Computed properties of W2RhAg (I4/mmm)

This crystal was modelled from W2RhCo (I4/mmm) by replacing Co by Ag.

Method
Structure relaxed by PBEsol in a DFT program. Relaxed separately: the hybrid HSE06.

Computing times, on virtual CPUs of a shared AMD EPYC server
Method | k-points | One run
PBEsol | 14×14×14 | 44 s on 1 CPU
r2SCAN | 14×14×14 | 44 s on 1 CPU
HSE06 | 11×11×11 | 34 s on 8 CPUs
One run is the wall time to compute the 4-atom cell from scratch, at fixed geometry with those k-points, plus any analysis of its bands, orbitals and charges, which differs between methods.

The plasma energy is the unscreened one, from the bands' slopes on the Fermi surface, which was sampled on a fine grid of its own, and not on the k-mesh. It is not the plasmon's energy, which is shifted by transitions between bands. Among metals that have been measured, Drude fits to optical data mostly come within 10% of such values for simple and noble metals. They are up to about 40% lower for transition metals and their compounds, and lower still for strongly correlated ones. The mean over directions is a root mean square. Spin-orbit coupling can matter with W: in tests on metals with 5d elements, it lowered the plasma energy by 5% typically and 17% at most. The resistivity is only the part that phonons cause in a perfect, ordered crystal, by the Boltzmann equation with harmonic phonons and no thermal expansion. In tests, half of 74 compounds measured 1.1 to 2 times r2SCAN's value, or 1.2 to 2.1 times PBEsol's, in part from their defects. A quarter measured more, carbides often several times as much, and a few about a third less than was computed. Spin-orbit coupling is left out, and can matter with W: in tests with Ta, W, Re, Ir and Pt, leaving it out put the resistivity 4 to 36% low. With a mean free path under about 3 nm a real metal's resistivity begins to saturate. That is left out, and may be why PBEsol puts titanium's and vanadium's about 25% high. The mean over directions is the inverse of the mean conductivity, and is near a polycrystal's value. HSE06 tends to make a metal's bands too wide and its moments too large, so a GGA is often nearer to measurement.

Properties
Property | PBEsol | HSE06
Formation energy (eV/atom) | 0.353 | 0.478
Volume per atom (Å³) | 15.10 | 15.21
Resistivity from phonons at 300 K (mean over directions), in μΩ cm | 40.5 | n/a
Drude plasma energy (mean over directions), in eV | 5.28 | n/a

It has no band gap in PBEsol, and the states at the Fermi level are mainly W d and Rh d. It has none in HSE06 either.

Stability
At 0 K, PBEsol finds no imaginary vibration in a supercell of 500 atoms. In PBEsol it is unstable against its elements.

Structure
The crystal is tetragonal (I4/mmm). Its primitive cell in extended XYZ format, in Å:
4
Lattice="-1.9043 1.9043 4.1626 1.9043 -1.9043 4.1626 1.9043 1.9043 -4.1626" pbc="T T T"
Ag 0 0 0
Rh 0 0 4.163
W 0 1.904 2.081
W 1.904 0 2.081